Computed properties of YSc3Ag4 (Im-3m)

This crystal was modelled from YAg (Pm-3m) by replacing 75% of the Y by Sc in an ordered pattern.

VASP relaxed the cell in PBEsol, with PBE PAW potentials (Sc_sv, Y_sv, Ag), a 450 eV cutoff, Gaussian smearing of 0.1 eV. A copy was also relaxed with the machine-learned potential PET-OMAD-S.

Computing times, on virtual CPUs of a shared Intel Xeon server
Method | k-points | One run
PBEsol (VASP) | 8×8×8 | 2 min on 1 CPU
revTPSS (VASP) | 8×8×8 | 6.2 min on 1 CPU
PET-OMAD-S | n/a | under 1 s on 1 CPU
One run is the wall time to compute the 8-atom cell from scratch, at fixed geometry with those k-points, plus any analysis of its bands, orbitals and charges, which differs between methods.

The thermal expansion is from quasi-harmonic theory to first order, for the perfect crystal. Against 85 measured crystals, PBEsol's mean coefficient was typically 8% off in insulators and 12% in metals, mostly too low, and one time in ten a quarter off or more. The phonons were computed in supercells, with k-meshes of their own and a smearing of 0.3 eV. The learned potential's expansion is only a rough guide: typically 10% off PBEsol's, and at times a third or more. A metal's electrons add a small part, which the learned potential leaves out. The heat capacity is that of harmonic phonons and any free electrons at the static lattice, with the work of expansion. Against 97 measured crystals, PBEsol's heat capacity was typically 1.5% off, and one time in ten 5% or more.

The crystal is cubic (Im-3m). Its primitive cell in POSCAR format:
YSc3Ag4
1.0
3.436 3.436 3.436
-3.436 3.436 -3.436
-3.436 -3.436 3.436
Sc Y Ag
3 1 4
Direct
0.5 0 0
0.5 0.5 0.5
0 0 0.5
0 0.5 0
0 0 0
0 0.5 0.5
0.5 0 0.5
0.5 0.5 0

Method | Formation energy (eV/atom) | Volume per atom (Å³) | Mean linear thermal expansion coefficient at 300 K (10⁻⁶/K) | Heat capacity at constant pressure at 300 K (J/(K·mol of atoms))
PBEsol | −0.292 | 20.28 | 14.3 | 25.4
PET-OMAD-S | n/a | 20.26 | 16.0 | 24.8

It has no band gap in PBEsol.

At 0 K, PBEsol finds no imaginary vibration at the zone centre. Its PBEsol energy of mixing from YAg and ScAg in the Pm-3m structure is +18 meV/atom.